Relaxed structures: NbCo6Ge6

Films of NbCo6Ge6 with (10-11) faces were cut to different thicknesses. Each has the bulk's composition, and bare surfaces. Indices refer to the conventional cell of the ordered crystal (P6/mmm). The in-plane lattice was held at the bulk's, and all atoms relaxed.

The (10-11) surface of NbCo6Ge6 (P6/mmm), 3.7 Å film, relaxed in PBEsol:
13
Lattice="4.9543 0 0 -2.4772 8.779 0 0 0 15.5108" pbc="T T F"
Ge 2.477 3.823 5.874
Co 0 3.32 6.35
Ge 0 1.123 6.662
Ge 0 6.411 7.219
Co -1.166 8.354 7.698
Co 1.166 8.354 7.698
Nb 2.477 2.097 7.755
Co 1.311 4.619 7.812
Co 3.644 4.619 7.812
Ge 2.477 6.562 8.292
Ge 0 3.071 8.849
Co 0 0.874 9.161
Ge 2.477 0.371 9.637

The (10-11) surface of NbCo6Ge6 (P6/mmm), 7.5 Å film, relaxed in PBEsol:
26
Lattice="4.9543 0 0 -2.4772 8.779 0 0 0 19.2541" pbc="T T F"
Ge 0 1.342 6.487
Ge 2.477 4.281 6.546
Co 0 3.673 6.815
Ge 0 6.125 6.88
Co -1.133 8.311 7.037
Co 1.133 8.311 7.037
Nb 2.477 2.022 7.802
Ge 2.477 6.779 8.149
Co -1.224 4.776 8.67
Co 1.224 4.776 8.67
Co 0 0.374 8.84
Ge 0 2.751 8.967
Ge 0 8.65 9.159
Ge 0 6.42 10.095
Ge 2.477 3.54 10.287
Co 2.477 5.917 10.414
Co 1.253 1.515 10.584
Co 3.701 1.515 10.584
Ge 2.477 8.291 11.105
Nb 0 4.269 11.453
Co -1.133 6.76 12.217
Co 1.133 6.76 12.217
Ge 2.477 0.166 12.374
Co 2.477 2.618 12.439
Ge 0 2.01 12.708
Ge 2.477 4.949 12.767

The (10-11) surface of NbCo6Ge6 (P6/mmm), 11.2 Å film, relaxed in PBEsol:
39
Lattice="4.9543 0 0 -2.4772 8.779 0 0 0 22.9973" pbc="T T F"
Ge 0 1.356 6.442
Ge 2.477 4.287 6.579
Co 0 3.688 6.825
Ge 0 6.125 6.913
Co -1.131 8.303 7.021
Co 1.131 8.303 7.021
Nb 2.477 2.015 7.803
Ge 2.477 6.789 8.179
Co 0 0.456 8.741
Co -1.225 4.804 8.691
Co 1.225 4.804 8.691
Ge 0 2.789 8.969
Ge 0 8.624 9.128
Ge 0 6.414 10.216
Ge 2.477 3.517 10.283
Co 2.477 5.898 10.503
Co 1.24 1.506 10.566
Co 3.715 1.506 10.566
Ge 2.477 8.228 10.868
Nb 0 4.194 11.499
Ge 2.477 0.16 12.129
Co -1.24 6.882 12.431
Co 1.24 6.882 12.431
Co 2.477 2.49 12.494
Ge 2.477 4.871 12.714
Ge 0 1.974 12.781
Ge 2.477 8.543 13.869
Ge 0 5.599 14.029
Co 1.225 3.584 14.306
Co 3.729 3.584 14.306
Co 0 7.933 14.256
Ge 2.477 1.599 14.819
Nb 2.477 6.373 15.195
Co 1.131 0.085 15.977
Co 3.823 0.085 15.977
Ge 0 2.263 16.084
Co 0 4.7 16.172
Ge 2.477 4.101 16.419
Ge 0 7.032 16.556
